Computed properties of NiAg7 (I4/mmm)

NiAg7 was built from NiCu7 (I4/mmm; itself made from Cu by substitution) by replacing Cu by Ag.

Method
r2SCAN: meta-GGA DFT (our DFT code), gave the structure
HSE06: hybrid DFT (our DFT code), relaxed for itself
PBEsol: plane-wave DFT (our DFT code), relaxed for itself

Computing times, on virtual CPUs of a shared AMD EPYC server
Method | k-points | One run
r2SCAN (our DFT code) | 10×10×10 | 1.7 min on 1 CPU
PBEsol (our DFT code) | 10×10×10 | 56 s on 1 CPU
LAK (VASP) | 10×10×10 | not given
HSE06 (our DFT code) | 8×8×8 | 42 s on 12 CPUs
One run is the wall time to compute the 8-atom cell from scratch, at fixed geometry with those k-points, plus any analysis of its bands, orbitals and charges, which differs between methods.

The properties listed below are for a state with no moment on Ni. HSE06 tends to make a metal's bands too wide and its moments too large, so a GGA is often nearer to measurement. The density of states is a broadened average over interpolated bands, and can be 20% or more from the value at the Fermi level itself.

Structure
The crystal is tetragonal (I4/mmm). Its primitive cell in JSON:
{"lattice_angstrom": [[0.0, -4.0487, 0.0], [-4.0487, 0.0, 0.0], [2.0243, -2.0243, -7.9948]], "species": ["Ni", "Ag", "Ag", "Ag", "Ag", "Ag", "Ag", "Ag"], "fractional": [[0.5, 0.5, 0.0], [0.7498, 0.2502, 0.5004], [0.2502, 0.7498, 0.4996], [0.1194, 0.3806, 0.7613], [0.0, 0.0, 0.0], [0.8806, 0.6194, 0.2387], [0.6194, 0.8806, 0.7613], [0.3806, 0.1194, 0.2387]]}

Stability
At 0 K, PBEsol finds no imaginary vibration at the zone centre. In r2SCAN it is unstable against its elements.

Properties
Property | Method and value
Formation energy (eV/atom) | r2SCAN gives 0.108, HSE06 gives 0.114, PBEsol gives 0.089
Volume per atom (Å³) | r2SCAN gives 16.38, HSE06 gives 16.75, PBEsol gives 15.85
Bulk modulus (GPa) | r2SCAN gives 113, PBEsol gives 128
Density of states at E_F (states/eV per atom) | r2SCAN gives 0.35, HSE06 gives 0.25, PBEsol gives 0.37
Shear modulus (GPa) | r2SCAN gives 33, PBEsol gives 39

It has no band gap in r2SCAN, and the states at the Fermi level are mainly Ni d and Ag s. It has none in HSE06 either.